Relaxed structures: HfVSe2Te2

In a sheet of HfVSe2Te2, every V atom was replaced by Ta or Pt. Each began in the structure of HfVSe2Te2, and the atoms and the in-plane lattice relaxed within its symmetry.

A sheet of HfTaSe2Te2, relaxed in PBE (Quantum ESPRESSO):
6
Lattice="3.724 0 0 0 6.4557 0 0 0 16.4808" pbc="T T F"
Te 1.862 1.098 6.529
Te 0 4.287 6.544
Ta 1.862 3.227 8.387
Hf 0 0 8.451
Se 0 2.206 9.94
Se 1.862 5.321 9.972

A sheet of HfPtSe2Te2, relaxed in PBE (Quantum ESPRESSO):
6
Lattice="3.8755 0 0 0 6.373 0 0 0 16.4461" pbc="T T F"
Te 1.938 1.028 6.428
Te 0 4.113 6.841
Pt 1.938 3.014 8.348
Hf 0 0.269 8.419
Se 1.938 5.232 9.69
Se 0 2.276 9.989

A sheet of HfTaSe2Te2, held on the lattice of HfVSe2Te2, relaxed in PBE (Quantum ESPRESSO):
6
Lattice="3.6602 0 0 0 6.3651 0 0 0 16.4316" pbc="T T F"
Te 1.83 1.082 6.475
Te 0 4.231 6.492
Ta 1.83 3.181 8.359
Hf 0 6.364 8.42
Se 0 2.172 9.937
Se 1.83 5.248 9.968
